Relaxed structures: Ca2Au2Pb

A uniaxial stress strained Ca2Au2Pb along [110]. Positive strain is tensile. The atoms and the rest of the lattice relaxed, so that the only stress is the imposed one.

Ca2Au2Pb (P4/mbm), relaxed in r2SCAN (VASP):
{"group": "P4/mbm", "cell": {"a": 8.021, "c": 3.894}, "sites": [["Au", "4g", 0.1235, 0.6235, 0], ["Ca", "4h", 0.1739, 0.3261, 0.5], ["Pb", "2a", 0, 0, 0]]}

Ca2Au2Pb (P4/mbm), relaxed in PBE (SIESTA):
{"group": "P4/mbm", "cell": {"a": 8.107, "c": 3.932}, "sites": [["Au", "4g", 0.1247, 0.6247, 0], ["Ca", "4h", 0.1723, 0.3277, 0.5], ["Pb", "2a", 0, 0, 0]]}

Ca2Au2Pb (P4/mbm), -1% uniaxial strain along [110], relaxed in r2SCAN (VASP):
{"group": "Cmmm", "cell": {"a": 11.23, "b": 11.38, "c": 3.907}, "sites": [["Au", "4g", 0.124, 0.5, 0], ["Au", "4i", 0, 0.1235, 0], ["Ca", "4h", 0.1737, 0, 0.5], ["Ca", "4j", 0, 0.3261, 0.5], ["Pb", "4e", 0.25, 0.25, 0]]}

Ca2Au2Pb (P4/mbm), -1% uniaxial strain along [110], relaxed in PBEsol (VASP):
{"group": "Cmmm", "cell": {"a": 11.106, "b": 11.243, "c": 3.876}, "sites": [["Au", "4g", 0.1246, 0.5, 0], ["Au", "4i", 0, 0.1241, 0], ["Ca", "4h", 0.173, 0, 0.5], ["Ca", "4j", 0, 0.3268, 0.5], ["Pb", "4e", 0.25, 0.25, 0]]}

Ca2Au2Pb (P4/mbm), -1% uniaxial strain along [110], relaxed in PBE (SIESTA):
{"group": "Cmmm", "cell": {"a": 11.35, "b": 11.498, "c": 3.945}, "sites": [["Au", "4g", 0.1251, 0.5, 0], ["Au", "4i", 0, 0.1246, 0], ["Ca", "4h", 0.1723, 0, 0.5], ["Ca", "4j", 0, 0.3276, 0.5], ["Pb", "4e", 0.25, 0.25, 0]]}

Ca2Au2Pb (P4/mbm), +1% uniaxial strain along [110], relaxed in r2SCAN (VASP):
{"group": "Cmmm", "cell": {"a": 11.309, "b": 11.457, "c": 3.88}, "sites": [["Au", "4g", 0.1235, 0, 0], ["Au", "4i", 0, 0.377, 0], ["Ca", "4h", 0.1738, 0.5, 0.5], ["Ca", "4j", 0, 0.174, 0.5], ["Pb", "4e", 0.25, 0.25, 0]]}

Ca2Au2Pb (P4/mbm), +1% uniaxial strain along [110], relaxed in PBEsol (VASP):
{"group": "Cmmm", "cell": {"a": 11.176, "b": 11.33, "c": 3.85}, "sites": [["Au", "4g", 0.1241, 0, 0], ["Au", "4i", 0, 0.3764, 0], ["Ca", "4h", 0.1732, 0.5, 0.5], ["Ca", "4j", 0, 0.1733, 0.5], ["Pb", "4e", 0.25, 0.25, 0]]}

Ca2Au2Pb (P4/mbm), +1% uniaxial strain along [110], relaxed in PBE (SIESTA):
{"group": "Cmmm", "cell": {"a": 11.434, "b": 11.579, "c": 3.916}, "sites": [["Au", "4g", 0.1248, 0, 0], ["Au", "4i", 0, 0.3758, 0], ["Ca", "4h", 0.1723, 0.5, 0.5], ["Ca", "4j", 0, 0.1724, 0.5], ["Pb", "4e", 0.25, 0.25, 0]]}

Ca2Au2Pb (P4/mbm), +2% uniaxial strain along [110], relaxed in r2SCAN (VASP):
{"group": "Cmmm", "cell": {"a": 11.28, "b": 11.57, "c": 3.864}, "sites": [["Au", "4g", 0.1235, 0, 0], ["Au", "4i", 0, 0.3774, 0], ["Ca", "4h", 0.1738, 0.5, 0.5], ["Ca", "4j", 0, 0.1741, 0.5], ["Pb", "4e", 0.25, 0.25, 0]]}

Ca2Au2Pb (P4/mbm), +2% uniaxial strain along [110], relaxed in PBEsol (VASP):
{"group": "Cmmm", "cell": {"a": 11.143, "b": 11.442, "c": 3.836}, "sites": [["Au", "4g", 0.1241, 0, 0], ["Au", "4i", 0, 0.3769, 0], ["Ca", "4h", 0.1731, 0.5, 0.5], ["Ca", "4j", 0, 0.1734, 0.5], ["Pb", "4e", 0.25, 0.25, 0]]}

Ca2Au2Pb (P4/mbm), +2% uniaxial strain along [110], relaxed in PBE (SIESTA):
{"group": "Cmmm", "cell": {"a": 11.407, "b": 11.694, "c": 3.899}, "sites": [["Au", "4g", 0.1248, 0, 0], ["Au", "4i", 0, 0.3761, 0], ["Ca", "4h", 0.1722, 0.5, 0.5], ["Ca", "4j", 0, 0.1725, 0.5], ["Pb", "4e", 0.25, 0.25, 0]]}

Ca2Au2Pb (P4/mbm), +2% uniaxial strain along [110], other dimensions held, relaxed in r2SCAN (VASP):
{"group": "Cmmm", "cell": {"a": 11.343, "b": 11.57, "c": 3.894}, "sites": [["Au", "4g", 0.1232, 0, 0], ["Au", "4i", 0, 0.3775, 0], ["Ca", "4h", 0.1739, 0.5, 0.5], ["Ca", "4j", 0, 0.1741, 0.5], ["Pb", "4e", 0.25, 0.25, 0]]}

Ca2Au2Pb (P4/mbm), +2% uniaxial strain along [110], other dimensions held, relaxed in PBEsol (VASP):
{"group": "Cmmm", "cell": {"a": 11.218, "b": 11.442, "c": 3.859}, "sites": [["Au", "4g", 0.1237, 0, 0], ["Au", "4i", 0, 0.377, 0], ["Ca", "4h", 0.1732, 0.5, 0.5], ["Ca", "4j", 0, 0.1734, 0.5], ["Pb", "4e", 0.25, 0.25, 0]]}

Ca2Au2Pb (P4/mbm), +2% uniaxial strain along [110], other dimensions held, relaxed in PBE (SIESTA):
{"group": "Cmmm", "cell": {"a": 11.465, "b": 11.694, "c": 3.931}, "sites": [["Au", "4g", 0.1246, 0, 0], ["Au", "4i", 0, 0.3762, 0], ["Ca", "4h", 0.1721, 0.5, 0.5], ["Ca", "4j", 0, 0.1724, 0.5], ["Pb", "4e", 0.25, 0.25, 0]]}
